Monoclinic NbW3S7Se from first principles

The starting structure is that of WS2 (P6_3/mmc), with 1/4 of the W replaced by Nb and 1/8 of the S replaced by Se in one ordered arrangement.

Structure relaxed by PBE+D3(BJ) in the program VASP.

Computing times, on virtual CPUs of a shared server
Method | k-points | One run
PBE+D3(BJ) (VASP) | 10×6×10 | 3.9 min on 8 CPUs
One run is the wall time to compute the 12-atom cell from scratch, at fixed geometry with those k-points, plus any analysis of its bands, orbitals and charges, which differs between methods.

The density of states is a broadened average over interpolated bands, and can be 20% or more from the value at the Fermi level itself. The formation energy's elemental references include the S8 molecule. The k-mesh alone can make changes of about 3% in the density of states, so its trend here is hardly resolved.

The crystal is monoclinic (Cm). Its primitive cell in POSCAR format:
NbW3S7Se
1.0
0 -3.2074 0
-1.2459 0 5.4165
-11.1463 1.6037 -5.4178
S Se Nb W
7 1 1 3
Direct
0.8084 0.4755 0.6167
0.5614 0.8896 0.1227
0.9373 0.6039 0.8746
0.6901 0.0188 0.3802
0.3096 0.9756 0.6191
0.0602 0.3983 0.1203
0.1914 0.5292 0.3827
0.4442 0.1109 0.8885
0.6258 0.2961 0.2516
0.8729 0.209 0.7458
0.1258 0.7895 0.2516
0.373 0.7035 0.746

Property | PBE+D3(BJ)
Formation energy (eV/atom) | −0.951
Volume per atom (Å³) | 17.94
Density of states within 0.4 eV of E_F (states/eV per atom) | 0.24

It has no band gap in PBE+D3(BJ), and the states at the Fermi level are mainly W d, Nb d and S p.